Relaxed structures: CdBiS2Cl

Films of CdBiS2Cl were cut with (010), (100) or (110) faces. Each has the bulk's composition, and bare surfaces. Indices refer to the conventional cell of the ordered crystal (C2/m). The in-plane lattice was held at the bulk's, and all atoms relaxed.

CdBiS2Cl (C2/m), relaxed in PBEsol:
{"group": "C2/m", "cell": {"a": 12.706, "b": 3.956, "c": 9.261, "beta": 90.14}, "sites": [["Bi", "4i", 0.2273, 0.5, 0.7935], ["Cd", "2a", 0, 0, 0], ["Cd", "2c", 0, 0, 0.5], ["Cl", "4i", 0.1365, 0.5, 0.4285], ["S", "4i", 0.0842, 0, 0.7494], ["S", "4i", 0.1441, 0.5, 0.0533]]}

CdBiS2Cl (C2/m), relaxed in r2SCAN+D3(BJ):
{"group": "C2/m", "cell": {"a": 12.732, "b": 3.968, "c": 9.383, "beta": 90.02}, "sites": [["Bi", "4i", 0.2249, 0.5, 0.7958], ["Cd", "2a", 0, 0, 0], ["Cd", "2c", 0, 0, 0.5], ["Cl", "4i", 0.1354, 0.5, 0.4288], ["S", "4i", 0.0839, 0, 0.7495], ["S", "4i", 0.1437, 0.5, 0.0527]]}

The (010) surface of CdBiS2Cl (C2/m), 7.9 Å film, relaxed in HSE06:
40
Lattice="9.5254 0.0049 0 -0.0283 12.9559 0 0 0 18.9339" pbc="T T F"
S 0.445 2.063 6.191
S 2.37 5.548 6.195
S 7.128 7.413 6.195
S 9.052 10.897 6.191
Cl 4.051 1.894 6.581
Cl 5.446 11.067 6.581
Bi 7.66 2.975 6.937
Cd -0.014 6.478 6.923
Cd 4.749 6.48 6.934
Bi 1.838 9.985 6.937
Cd 0 0 7.727
Bi 1.998 3.554 7.796
Bi 7.499 9.407 7.796
Cd 4.763 0.002 8.169
S 9.024 4.517 8.461
S 0.473 8.443 8.461
S 7.295 1.065 8.56
Cl 5.406 4.723 8.625
Cl 4.091 8.238 8.625
S 2.202 11.895 8.56
Cl 4.105 1.76 10.309
Cl 5.392 11.201 10.309
S 2.217 5.417 10.374
S 7.281 7.543 10.374
S 0.487 1.965 10.473
S 9.01 10.995 10.473
Cd 4.749 6.48 10.765
Bi 7.514 2.929 11.138
Bi 1.984 10.032 11.138
Cd -0.014 6.478 11.207
Cd 0 0 12.011
Cd 4.763 0.002 12
Bi 1.852 3.507 11.997
Bi 7.645 9.453 11.997
Cl 5.46 4.589 12.353
Cl 4.037 8.372 12.353
S 7.142 0.935 12.739
S 9.067 4.419 12.743
S 0.431 8.541 12.743
S 2.355 12.026 12.739

The (010) surface of CdBiS2Cl (C2/m), 7.9 Å film, relaxed in PBEsol:
40
Lattice="9.2625 0.0015 0 -0.032 12.7064 0 0 0 18.9339" pbc="T T F"
S 0.412 2.039 6.218
S 2.313 5.455 6.199
S 6.918 7.253 6.199
S 8.818 10.669 6.218
Cl 3.998 1.9 6.548
Cl 5.232 10.808 6.548
Bi 7.351 2.957 7.007
Cd -0.016 6.353 6.985
Cd 4.615 6.354 6.951
Bi 1.879 9.751 7.007
Cd 0 0 7.73
Bi 1.983 3.463 7.865
Bi 7.247 9.245 7.865
Cd 4.631 0.001 8.151
S 7.04 1 8.628
S 8.75 4.448 8.574
Cl 5.243 4.559 8.639
Cl 3.987 8.149 8.639
S 0.48 8.26 8.574
S 2.191 11.708 8.628
Cl 4.003 1.796 10.295
S 2.207 5.355 10.306
S 7.024 7.353 10.306
Cl 5.227 10.912 10.295
S 0.496 1.907 10.36
S 8.734 10.801 10.36
Cd 4.615 6.354 10.783
Bi 7.263 2.891 11.069
Bi 1.967 9.817 11.069
Cd -0.016 6.353 11.204
Cd 0 0 11.949
Bi 1.895 3.398 11.927
Bi 7.335 9.31 11.927
Cd 4.631 0.001 11.983
Cl 5.248 4.455 12.386
Cl 3.983 8.253 12.386
S 6.934 0.9 12.735
S 8.834 4.316 12.716
S 0.396 8.392 12.716
S 2.297 11.808 12.735

The (010) surface of CdBiS2Cl (C2/m), 7.9 Å film, relaxed in r2SCAN:
40
Lattice="9.4787 0.0043 0 -0.0289 12.8708 0 0 0 18.9339" pbc="T T F"
S 0.44 2.031 6.205
S 2.369 5.52 6.178
S 7.08 7.355 6.178
S 9.01 10.844 6.205
Cl 4.051 1.896 6.562
Cl 5.399 10.979 6.562
Bi 7.599 2.966 6.941
Cd -0.014 6.435 6.911
Cd 4.725 6.438 6.923
Bi 1.851 9.909 6.941
Cd 0 0 7.802
Bi 2.015 3.519 7.807
Bi 7.435 9.356 7.807
Cd 4.739 0.002 8.184
S 8.968 4.506 8.487
S 0.482 8.369 8.487
S 7.221 1.045 8.578
Cl 5.372 4.666 8.629
Cl 4.077 8.209 8.629
S 2.229 11.83 8.578
Cl 4.092 1.774 10.305
Cl 5.358 11.101 10.305
S 0.497 1.934 10.446
S 2.243 5.395 10.356
S 7.206 7.48 10.356
S 8.953 10.941 10.446
Cd 4.725 6.438 10.75
Bi 7.45 2.92 11.127
Cd -0.014 6.435 11.132
Bi 2 9.955 11.127
Cd 0 0 12.023
Cd 4.739 0.002 12.01
Bi 1.866 3.474 11.993
Bi 7.584 9.402 11.993
Cl 5.414 4.544 12.371
Cl 4.036 8.331 12.371
S 9.024 4.409 12.728
S 0.426 8.466 12.728
S 7.095 0.919 12.756
S 2.355 11.956 12.756

The (010) surface of CdBiS2Cl (C2/m), 7.9 Å film, relaxed in r2SCAN+D3(BJ):
40
Lattice="9.3826 0.0115 0 -0.0188 12.7311 0 0 0 18.9339" pbc="T T F"
S 0.429 2.01 6.21
S 2.354 5.461 6.171
S 7.01 7.282 6.171
S 8.935 10.732 6.21
Cl 4.029 1.891 6.53
Cl 5.335 10.851 6.53
Cd -0.009 6.366 6.908
Cd 4.682 6.371 6.927
Bi 7.491 2.955 6.958
Bi 1.873 9.787 6.958
Cd 0 0 7.826
Bi 2.005 3.469 7.818
Bi 7.359 9.274 7.818
Cd 4.691 0.006 8.17
S 8.87 4.473 8.513
S 0.494 8.27 8.513
S 7.128 1.033 8.597
Cl 5.324 4.597 8.638
Cl 4.04 8.146 8.638
S 2.236 11.71 8.597
Cl 4.05 1.78 10.296
S 2.245 5.344 10.337
S 7.119 7.399 10.337
Cl 5.314 10.962 10.296
S 0.503 1.904 10.421
S 8.861 10.838 10.421
Cd 4.682 6.371 10.764
Bi 7.368 2.908 11.116
Cd -0.009 6.366 11.108
Bi 1.995 9.835 11.116
Cd 0 0 12.026
Cd 4.691 0.006 12.007
Bi 1.882 3.422 11.976
Bi 7.481 9.321 11.976
Cl 5.344 4.486 12.404
Cl 4.02 8.257 12.404
S 8.945 4.367 12.724
S 0.419 8.376 12.724
S 7.019 0.917 12.763
S 2.345 11.826 12.763

The (100) surface of CdBiS2Cl (C2/m), 12.7 Å film, relaxed in HSE06:
20
Lattice="3.9783 0 0 0 9.5254 0 0 0 25.13" pbc="T T F"
Bi 0 2.168 6.952
S 0 9.162 7.055
Cl 0 5.144 7.72
S 1.989 2.24 8.614
Cd 1.989 8.905 8.651
Cd 1.989 4.845 9.554
S 1.989 7.217 10.432
Cl 0 4.032 11.123
S 0 0.529 11.187
Bi 0 7.773 12.332
Bi 1.989 1.7 12.798
S 1.989 8.944 13.943
Cl 1.989 5.441 14.007
S 0 2.256 14.698
Cd 0 4.628 15.576
Cd 0 0.568 16.479
S 0 7.233 16.516
Cl 1.989 4.328 17.41
S 1.989 0.31 18.075
Bi 1.989 7.305 18.178

The (100) surface of CdBiS2Cl (C2/m), 12.7 Å film, relaxed in PBEsol:
20
Lattice="3.9555 0 0 0 9.2625 0 0 0 25.13" pbc="T T F"
Bi 0 2.082 7.059
S 0 8.803 7.16
Cl 0 4.996 7.801
S 1.978 2.123 8.76
Cd 1.978 8.599 8.754
Cd 1.978 4.646 9.607
S 1.978 6.942 10.53
S 0 0.48 11.152
Cl 0 3.889 11.229
Bi 0 7.489 12.433
Bi 1.978 1.722 12.697
Cl 1.978 5.322 13.901
S 1.978 8.731 13.978
S 0 2.269 14.6
Cd 0 4.566 15.523
Cd 0 0.612 16.376
S 0 7.088 16.37
Cl 1.978 4.216 17.329
S 1.978 0.409 17.971
Bi 1.978 7.129 18.071

The (100) surface of CdBiS2Cl (C2/m), 12.7 Å film, relaxed in r2SCAN:
20
Lattice="3.9856 0 0 0 9.4787 0 0 0 25.13" pbc="T T F"
Bi 0 2.112 6.983
S 0 9.074 7.194
Cl 0 5.154 7.745
S 1.993 2.253 8.661
Cd 1.993 8.922 8.847
Cd 1.993 4.8 9.542
S 1.993 7.113 10.52
S 0 0.473 11.151
Cl 0 3.996 11.159
Bi 0 7.683 12.394
Bi 1.993 1.743 12.736
Cl 1.993 5.43 13.971
S 1.993 8.953 13.979
S 0 2.313 14.61
Cd 0 4.626 15.588
Cd 0 0.504 16.283
S 0 7.174 16.469
Cl 1.993 4.273 17.385
S 1.993 0.353 17.936
Bi 1.993 7.315 18.147

The (100) surface of CdBiS2Cl (C2/m), 12.7 Å film, relaxed in r2SCAN+D3(BJ):
20
Lattice="3.9678 0 0 0 9.3826 0 0 0 25.13" pbc="T T F"
Bi 0 2.071 7.013
S 0 8.942 7.224
Cl 0 5.114 7.767
S 1.984 2.212 8.699
Cd 1.984 8.808 8.887
Cd 1.984 4.738 9.556
S 1.984 7.016 10.562
S 0 0.453 11.146
Cl 0 3.947 11.19
Bi 0 7.584 12.43
Bi 1.984 1.747 12.7
Cl 1.984 5.384 13.94
S 1.984 8.878 13.984
S 0 2.315 14.568
Cd 0 4.593 15.574
Cd 0 0.523 16.243
S 0 7.119 16.431
Cl 1.984 4.217 17.363
S 1.984 0.389 17.906
Bi 1.984 7.26 18.117

The (110) surface of CdBiS2Cl (C2/m), 11.3 Å film, relaxed in HSE06:
30
Lattice="9.5254 0.0047 0 -0.0141 6.7764 0 0 0 23.2996" pbc="T T F"
S 9.059 5.691 6.383
Cl 5.419 5.763 6.698
S 7.211 2.26 7.102
Bi 1.798 4.783 7.111
Cd 9.288 1.055 7.932
Cd 5.117 1.083 8.061
S 2.344 0.246 8.211
Bi 7.563 4.463 8.305
S 0.507 3.562 8.986
Cl 4.106 3.238 9.124
Cl 5.435 0.118 10.441
S 9.043 0.082 10.388
Bi 1.923 6.025 10.807
S 7.18 3.39 11.164
Cd 0.001 2.395 11.65
Cd 4.764 2.398 11.65
S 2.347 1.405 12.135
Bi 7.59 5.547 12.493
S 0.484 4.713 12.912
Cl 4.092 4.677 12.859
Cl 5.422 1.557 14.176
S 9.021 1.233 14.314
Bi 1.965 0.332 14.994
S 7.184 4.549 15.088
Cd 4.411 3.713 15.239
Cd 0.24 3.741 15.367
Bi 7.73 0.012 16.189
S 2.317 2.535 16.198
Cl 4.095 5.809 16.602
S 0.455 5.881 16.916

The (110) surface of CdBiS2Cl (C2/m), 11.3 Å film, relaxed in PBEsol:
30
Lattice="9.2625 0.0015 0 -0.016 6.6539 0 0 0 23.2996" pbc="T T F"
S 8.793 5.626 6.44
Cl 5.192 5.595 6.683
S 6.898 2.238 7.126
Bi 1.808 4.7 7.174
Cd 8.967 1.076 7.976
Cd 4.868 1.069 8.068
S 2.304 0.333 8.251
Bi 7.237 4.452 8.377
S 0.466 3.509 9.058
Cl 3.953 3.331 9.197
Cl 5.267 0.05 10.413
S 8.771 0.064 10.387
Bi 1.934 5.838 10.811
S 6.947 3.33 11.139
Cd 0 2.352 11.65
Cd 4.632 2.353 11.65
S 2.316 1.375 12.161
Bi 7.314 5.522 12.489
S 0.492 4.642 12.913
Cl 3.997 4.656 12.887
Cl 5.311 1.375 14.103
S 8.797 1.196 14.242
Bi 2.026 0.253 14.923
S 6.959 4.372 15.049
Cd 4.395 3.637 15.232
Cd 0.296 3.629 15.324
Bi 7.455 0.005 16.125
S 2.365 2.468 16.173
Cl 4.055 5.765 16.617
S 0.454 5.733 16.86

The (110) surface of CdBiS2Cl (C2/m), 11.3 Å film, relaxed in r2SCAN:
30
Lattice="9.4787 0.0041 0 -0.0145 6.7369 0 0 0 23.2996" pbc="T T F"
S 8.987 5.675 6.386
Cl 5.362 5.677 6.671
S 7.083 2.232 7.107
Bi 1.78 4.739 7.105
Cd 9.195 1.066 7.938
Cd 4.989 1.061 8.052
S 2.34 0.268 8.197
Bi 7.44 4.45 8.31
S 0.474 3.521 8.989
Cl 4.065 3.287 9.164
Cl 5.399 0.08 10.417
S 8.99 0.077 10.386
Bi 1.94 5.964 10.812
S 7.124 3.363 11.162
Cd 0.001 2.381 11.65
Cd 4.74 2.383 11.65
S 2.357 1.404 12.137
Bi 7.526 5.54 12.487
S 0.491 4.689 12.914
Cl 4.082 4.687 12.882
Cl 5.416 1.479 14.136
S 9.006 1.246 14.311
Bi 2.041 0.317 14.989
S 7.141 4.499 15.103
Cd 4.492 3.706 15.247
Cd 0.286 3.701 15.362
Bi 7.701 0.027 16.195
S 2.398 2.535 16.193
Cl 4.104 5.826 16.629
S 0.479 5.829 16.914

The (110) surface of CdBiS2Cl (C2/m), 11.3 Å film, relaxed in r2SCAN+D3(BJ):
30
Lattice="9.3826 0.011 0 -0.0094 6.6676 0 0 0 23.2996" pbc="T T F"
S 8.898 5.62 6.398
Cl 5.287 5.604 6.65
S 6.983 2.223 7.108
Bi 1.786 4.679 7.126
Cd 4.909 1.059 8.049
Cd 9.09 1.073 7.951
S 2.32 0.285 8.21
Bi 7.335 4.434 8.327
S 0.466 3.491 9.016
Cl 4.012 3.311 9.189
Cl 5.342 0.059 10.402
S 8.893 0.073 10.386
Bi 1.945 5.875 10.821
S 7.043 3.336 11.156
Cd 0.003 2.357 11.65
Cd 4.694 2.362 11.65
S 2.345 1.388 12.144
Bi 7.434 5.517 12.478
S 0.495 4.651 12.913
Cl 4.046 4.666 12.898
Cl 5.376 1.414 14.11
S 8.923 1.234 14.284
Bi 2.053 0.291 14.973
S 7.069 4.44 15.09
Cd 0.298 3.652 15.349
Cd 4.479 3.665 15.251
Bi 7.602 0.046 16.174
S 2.405 2.502 16.191
Cl 4.092 5.789 16.649
S 0.481 5.772 16.902
